Relaxed structures: Sc2Ag2Al

Films of Sc2Ag2Al with (110) faces were cut to different thicknesses. Each has the bulk's composition, and bare surfaces. Indices refer to the conventional cell of the ordered crystal (Cmmm). The in-plane lattice was held at the bulk's, and all atoms relaxed.

The (110) surface of Sc2Ag2Al (Cmmm), 4.2 Å film, relaxed in r2SCAN (VASP):
5
Lattice="3.139 0 0 0 7.3117 0 0 0 16.2527" pbc="T T F"
Ag 1.57 3.231 6.66
Sc 0 5.76 7.248
Al 1.57 0.682 8.126
Sc 0 2.917 9.005
Ag 1.57 5.445 9.593

The (110) surface of Sc2Ag2Al (Cmmm), 4.2 Å film, relaxed in PBEsol (VASP):
5
Lattice="3.077 0 0 0 7.2412 0 0 0 16.2527" pbc="T T F"
Ag 1.539 3.159 6.703
Sc 0 5.672 7.213
Al 1.539 0.676 8.126
Sc 0 2.921 9.04
Ag 1.539 5.434 9.55

The (110) surface of Sc2Ag2Al (Cmmm), 12.6 Å film, relaxed in r2SCAN (VASP):
15
Lattice="3.139 0 0 0 7.3117 0 0 0 24.6714" pbc="T T F"
Sc 0 6.136 6.775
Ag 1.57 3.417 7.148
Al 1.57 0.862 8.18
Ag 1.57 5.461 9.004
Sc 0 2.914 9.694
Sc 0 7.227 10.699
Ag 1.57 4.599 11.555
Al 1.57 2.047 12.336
Ag 1.57 6.807 13.117
Sc 0 4.179 13.972
Sc 0 1.18 14.977
Ag 1.57 5.945 15.668
Al 1.57 3.232 16.492
Ag 1.57 0.677 17.523
Sc 0 5.27 17.896

The (110) surface of Sc2Ag2Al (Cmmm), 12.6 Å film, relaxed in PBEsol (VASP):
15
Lattice="3.077 0 0 0 7.2412 0 0 0 24.6714" pbc="T T F"
Sc 0 6.015 6.762
Ag 1.539 3.35 7.17
Al 1.539 0.826 8.188
Ag 1.539 5.399 9
Sc 0 2.885 9.703
Sc 0 7.149 10.71
Ag 1.539 4.56 11.546
Al 1.539 2.027 12.336
Ag 1.539 6.736 13.125
Sc 0 4.147 13.961
Sc 0 1.169 14.969
Ag 1.539 5.897 15.672
Al 1.539 3.229 16.484
Ag 1.539 0.705 17.501
Sc 0 5.281 17.909
